Crystal record: Ca2CuNiSi4 (Imm2)

Ca2CuNiSi4 was built from CaNiSi2 (Cmcm) by relaxing it anew from a structure of space group P63/mmc, then replacing 50% of the Ni by Cu in an ordered pattern.

The DFT code relaxed the cell in PBEsol, with the DFT code's soft PAW datasets, plane waves to 420 eV, Gaussian smearing of 0.1 eV. A copy was also relaxed with the hybrid HSE06 and the machine-learned potential PET-OMat-S.

Computing times, on virtual CPUs of a shared AMD EPYC server
Method | k-points | One run
PBEsol | 8×8×8 | 3.2 min on 1 CPU
r2SCAN | 8×8×8 | 3.7 min on 2 CPUs
HSE06 | 8×8×8 | 2.4 min on 16 CPUs
HISS | 8×8×8 | 1.7 min on 16 CPUs
PET-OMat-S | n/a | under 1 s on 1 CPU
One run is the wall time to compute the 16-atom cell from scratch, at fixed geometry with those k-points, plus any analysis of its bands, orbitals and charges, which differs between methods.

The properties listed below are for a state with no moment on Ni. HSE06 tends to make a metal's bands too wide and its moments too large, so a GGA is often nearer to measurement. The density of states is a broadened average over interpolated bands, and can be 20% or more from the value at the Fermi level itself.

data_Ca2CuNiSi4
_symmetry_space_group_name_H-M 'Imm2'
_symmetry_Int_Tables_number 44
_cell_length_a 3.857
_cell_length_b 21.383
_cell_length_c 6.725
_cell_angle_alpha 90
_cell_angle_beta 90
_cell_angle_gamma 90
loop_
_atom_site_label
_atom_site_fract_x
_atom_site_fract_y
_atom_site_fract_z
Si1 0 0.3423 0.3391
Si2 0 0.1586 0.3249
Si3 0 0.0917 0.6737
Si4 0 0.4078 0.6623
Ca1 0 0.5 0.3363
Ca2 0 0 0.3345
Ca3 0 0.2482 0.6645
Cu1 0 0.3748 0
Ni1 0 0.1248 0.0001

Property | PBEsol | HSE06 | PET-OMat-S
Formation energy (eV/atom) | −0.485 | −0.400 | −0.417
Volume per atom (Å³) | 17.33 | 17.90 | 18.05
Bulk modulus (GPa) | 83 | n/a | 77
Density of states within 0.4 eV of E_F (states/eV per atom) | 0.29 | 0.22 | n/a
Shear modulus (GPa) | 46 | n/a | 37

It has no band gap in PBEsol. It has none in HSE06 or HISS either.

At 0 K, PBEsol finds no imaginary vibration at the zone centre. Its PBEsol energy of mixing from CaNiSi2 and CaCuSi2 in the P63/mmc structure is −10 meV/atom.